Tetragonal Sr2BiVO6 from first principles

The starting structure is that of Sr2MnSbO6 (I4mm), with Mn replaced by V, and Sb replaced by Bi.

Method
VASP relaxed the atoms and the lattice in PBE+U, with PBE PAW potentials (O, V_pv, Sr_sv, Bi), a 520 eV cutoff, Gaussian smearing of 0.05 eV, U = 3.25 eV on V d and 6×6×6 k-points along the computed cell's own vectors. r2SCAN was run once at that geometry, with no U, from the same starting spins. The spins are collinear and spin–orbit coupling is left out, so no moment has an orbital part. An atom's moment is the part within a sphere round it, so the atoms' moments needn't add up to the cell's.

Computing times, on virtual CPUs of a shared Intel Xeon server
Method | k-points | Work | Runs | Total CPU time
PBE+U (VASP) | 6×6×6 | 1 cell of 10 atoms, relaxed | 6 | 67 min
r2SCAN (VASP) | 6×6×6 | 1 cell of 10 atoms, fixed geometry | 1 | 14 min
A total includes any relaxation, mostly from another method's geometry, and further runs for band edges, spin states, other properties or references, whose cells and meshes can differ.

A machine-learned potential finds that the relaxed structure, once disturbed, distorts and gains about 48 meV per atom or more. The PBE+U formation energy is against the pure elements, each relaxed by the same method but with no U on V. It includes the fitted corrections of Wang et al. (2021) that the Materials Project uses: −0.687 eV for each O and −1.700 eV for each V. In a test on known compounds, such values lay typically 0.05 eV per atom from measured enthalpies, and over 0.18 in one case of ten. It doesn't show whether the crystal is stable against other compounds.

Results
Net spin moment of the 10-atom cell: PBE+U gives 0.00 μB, r2SCAN gives 0.00 μB
Formation energy: PBE+U gives −2.547 eV/atom
Volume: PBE+U gives 16.17 Å³ per atom

In PBE+U the state given has no atom with a moment of 0.1 μB or more, and a gap at the computed k-points. Its spins started with sizes of 3 μB on V. The crystal was first relaxed from a start with parallel spins, and two other patterns of signs were then tried at that geometry. Both ended with much the same moments as the first. An order that wasn't tried may lie lower. The relaxation kept the symmetry of the atoms and their starting spins. Any distortions of under 0.02 Å were then averaged out.

Structure
The crystal is tetragonal (I4mm). Its 10-atom cell in extended XYZ format, in Å:
10
Lattice="-2.8564 2.8564 4.9558 2.8564 -2.8564 4.9558 2.8564 2.8564 -4.9558" pbc="T T T"
O 0 0 5.57
O -1.572 1.572 2.863
O 1.284 1.284 -2.093
O 1.572 -1.572 2.863
O 0 0 0.157
O 1.572 1.572 2.863
V 0 0 7.32
Sr 0 2.856 4.394
Sr 2.856 0 4.394
Bi 0 0 2.235

Spin moments in μB, in the same order of atoms:
PBE+U: 0.00 0.00 0.00 0.00 0.00 0.00 0.00 0.00 0.00 0.00
r2SCAN: 0.00 0.00 0.00 0.00 0.00 0.00 0.00 0.00 0.00 0.00